Tetragonal CaHg2Sb2 from first principles

This crystal was derived from BaHg2As2 (I4/mmm; itself made from BaZn2P2 by substitution) by replacing Ba by Ca, then replacing As by Sb.

VASP relaxed the cell in PBE+D3(BJ), with PBE PAW potentials (Ca_sv, Sb, Hg), a 450 eV cutoff, Gaussian smearing of 0.1 eV.

Computing times, on virtual CPUs of a shared server
Method | k-points | One run
PBE+D3(BJ) (VASP) | 9×9×9 | 2 min on 1 CPU
r2SCAN (VASP) | 9×9×9 | 5.9 min on 1 CPU
One run is the wall time to compute the 5-atom cell from scratch, at fixed geometry with those k-points, plus any analysis of its bands, orbitals and charges, which differs between methods.

A machine-learned potential finds that this structure, once disturbed, distorts and gains at least 95 meV per atom. The density of states is a broadened average over interpolated bands, and can be 20% or more from the value at the Fermi level itself.

{"space_group": "I4/mmm (No. 139)", "abc_angstrom": [4.195, 4.195, 16.252], "angles": [90, 90, 90], "sites": [["Sb", "4e", 0, 0, 0.4128], ["Ca", "2a", 0, 0, 0], ["Hg", "4d", 0, 0.5, 0.25]]}

Property | PBE+D3(BJ)
Formation energy (eV/atom) | −0.237
Volume per atom (Å³) | 28.61
Density of states at E_F (states/eV per atom) | 0.44

It has no band gap in PBE+D3(BJ), and the states at the Fermi level are mainly Sb p and Hg s. Local-orbital LDA in the program CP2K disagrees on the volume per atom, giving 26.51 Å³.